Sb3Al2N3P2 (Cm)

This crystal was derived from In3Al2N3P2 (Cm; itself made from InN by substitution) by replacing In by Sb.

r2SCAN: meta-GGA DFT (VASP), gave the structure
HSE06: hybrid DFT (VASP), at the r2SCAN geometry
PBEsol: plane-wave DFT (VASP), relaxed for itself
PET-OMat-S: machine-learned potential, relaxed for itself

Computing times, on virtual CPUs of a shared Intel Xeon server
Method | k-points | One run
r2SCAN (VASP) | 8×6×8 | not given
r2SCAN (GPAW) | 8×6×8 | 53 min on 8 CPUs
PBEsol (VASP) | 8×6×8 | not given
HLE17 (VASP) | 8×6×8 | not given
HSE06 (VASP) | 5×4×5 | not given
PET-OMat-S | n/a | under 1 s on 1 CPU
One run is the wall time to compute the 10-atom cell from scratch, at fixed geometry with those k-points, plus any analysis of its bands, orbitals and charges, which differs between methods.

The cell's proportions changed by 23% as it relaxed. Spin-orbit coupling is left out of the properties listed below, though the crystal holds Sb. The formation energy's elemental references include orthorhombic P.

Band gap (eV): r2SCAN gives 0.34, HSE06 gives 0.66, PBEsol gives 0.06
Formation energy (eV/atom): r2SCAN gives −0.146, PBEsol gives −0.098, PET-OMat-S gives −0.089
Volume per atom (Å³): r2SCAN gives 19.84, PBEsol gives 19.16, PET-OMat-S gives 20.49
Bulk modulus (GPa): PET-OMat-S gives 44

In r2SCAN the gap is indirect.

At 0 K, PET-OMat-S finds no imaginary vibration in a supercell of 80 atoms.

The crystal is monoclinic (Cm). Its primitive cell in extended XYZ format, in Å:
10
Lattice="0 3.4642 0 -1.3287 0 5.0564 9.8395 -1.7321 5.664" pbc="T T T"
N -0.31 1.732 1.706
N 2.734 1.732 2.409
N 7.186 1.732 8.311
Al 1.011 1.732 3.043
Al 7.627 0 7.688
P 0.715 0 4.581
P 6.374 0 5.599
Sb 9.443 1.732 5.967
Sb 2.315 0 6.667
Sb 6.455 1.732 3.839